Relaxed structures: CoZnO2

In CoZnO2, every Co atom was replaced by Mn or Ni. Each began in the structure of CoZnO2, and the atoms and the lattice relaxed within its symmetry.

MnZnO2 (Pm), held on the lattice of CoZnO2, spin-polarized, relaxed in PBEsol (VASP):
{"group": "Pm", "cell": {"a": 5.469, "b": 3.183, "c": 5.552, "beta": 108.9}, "sites": [["Mn", "1a", 0.9996, 0, 0.9972], ["Mn", "1b", 0.4996, 0.5, 0.9972], ["O", "1a", 0.3734, 0, 0.1321], ["O", "1a", 0.875, 0, 0.6192], ["O", "1b", 0.375, 0.5, 0.6191], ["O", "1b", 0.8735, 0.5, 0.1322], ["Zn", "1a", 0.5019, 0, 0.5014], ["Zn", "1b", 0.0019, 0.5, 0.5016]]}
